Relaxed structures: ZrTiTe4

Superlattices of ZrTiTe4 and HfTiTe4 were built with (100) interfaces. Each has n planes of Zr and then n of Hf, and n was varied. Each stands free: its atoms and lattice relaxed, so the two kinds of layer share one in-plane lattice. The two pure crystals are given unstrained, in the same structure.

ZrTiTe4 (P2/m), relaxed in r2SCAN+D3(BJ) (VASP):
{"group": "P2/m", "cell": {"a": 6.606, "b": 3.882, "c": 6.747, "beta": 90.06}, "sites": [["Te", "2m", 0.2571, 0, 0.3438], ["Te", "2n", 0.2666, 0.5, 0.8231], ["Ti", "1f", 0, 0.5, 0.5], ["Zr", "1a", 0, 0, 0]]}

HfZrTi2Te8 (P2/m), 1 + 1 superlattice, relaxed in r2SCAN+D3(BJ) (VASP):
{"group": "P2/m", "cell": {"a": 6.722, "b": 3.883, "c": 13.238, "beta": 90.04}, "sites": [["Hf", "1a", 0, 0, 0], ["Te", "2m", 0.3412, 0, 0.1277], ["Te", "2m", 0.344, 0, 0.6286], ["Te", "2n", 0.1739, 0.5, 0.8685], ["Te", "2n", 0.1767, 0.5, 0.3667], ["Ti", "1e", 0.5, 0.5, 0], ["Ti", "1h", 0.5, 0.5, 0.5], ["Zr", "1c", 0, 0, 0.5]]}

HfZrTi2Te8 (P2/m), 1 + 1 superlattice, relaxed in rev-vdW-DF2 (VASP):
{"group": "P2/m", "cell": {"a": 6.68, "b": 3.843, "c": 13.15, "beta": 90.14}, "sites": [["Hf", "1a", 0, 0, 0], ["Te", "2m", 0.3416, 0, 0.1308], ["Te", "2m", 0.3438, 0, 0.6317], ["Te", "2n", 0.1742, 0.5, 0.8651], ["Te", "2n", 0.1765, 0.5, 0.3635], ["Ti", "1e", 0.5, 0.5, 0], ["Ti", "1h", 0.5, 0.5, 0.5], ["Zr", "1c", 0, 0, 0.5]]}

HfZrTi2Te8 (P2/m), 2 + 2 superlattice, relaxed in r2SCAN+D3(BJ) (VASP):
{"group": "P2/m", "cell": {"a": 6.725, "b": 3.884, "c": 26.399, "beta": 90.06}, "sites": [["Hf", "2m", 0.0002, 0, 0.8749], ["Te", "2m", 0.3411, 0, 0.1891], ["Te", "2m", 0.3414, 0, 0.9389], ["Te", "2m", 0.3439, 0, 0.4395], ["Te", "2m", 0.3442, 0, 0.6893], ["Te", "2n", 0.1737, 0.5, 0.0593], ["Te", "2n", 0.1739, 0.5, 0.809], ["Te", "2n", 0.1765, 0.5, 0.3084], ["Te", "2n", 0.1767, 0.5, 0.5581], ["Ti", "2n", 0.4999, 0.5, 0.3751], ["Ti", "2n", 0.5, 0.5, 0.1251], ["Zr", "2m", 0.0002, 0, 0.6249]]}

HfZrTi2Te8 (P2/m), 2 + 2 superlattice, relaxed in rev-vdW-DF2 (VASP):
{"group": "P2/m", "cell": {"a": 6.685, "b": 3.846, "c": 26.216, "beta": 90.15}, "sites": [["Hf", "2m", 0.0002, 0, 0.8749], ["Te", "2m", 0.3416, 0, 0.1906], ["Te", "2m", 0.3417, 0, 0.9405], ["Te", "2m", 0.3439, 0, 0.441], ["Te", "2m", 0.344, 0, 0.6908], ["Te", "2n", 0.1741, 0.5, 0.0575], ["Te", "2n", 0.1742, 0.5, 0.8073], ["Te", "2n", 0.1763, 0.5, 0.3067], ["Te", "2n", 0.1764, 0.5, 0.5565], ["Ti", "2n", 0.5, 0.5, 0.1251], ["Ti", "2n", 0.5, 0.5, 0.3751], ["Zr", "2m", 0.0001, 0, 0.6249]]}

HfTiTe4 (P2/m), relaxed in rev-vdW-DF2 (VASP):
{"group": "P2/m", "cell": {"a": 6.59, "b": 3.836, "c": 6.679, "beta": 90.18}, "sites": [["Hf", "1a", 0, 0, 0], ["Te", "2m", 0.2616, 0, 0.3416], ["Te", "2n", 0.2697, 0.5, 0.8257], ["Ti", "1f", 0, 0.5, 0.5]]}
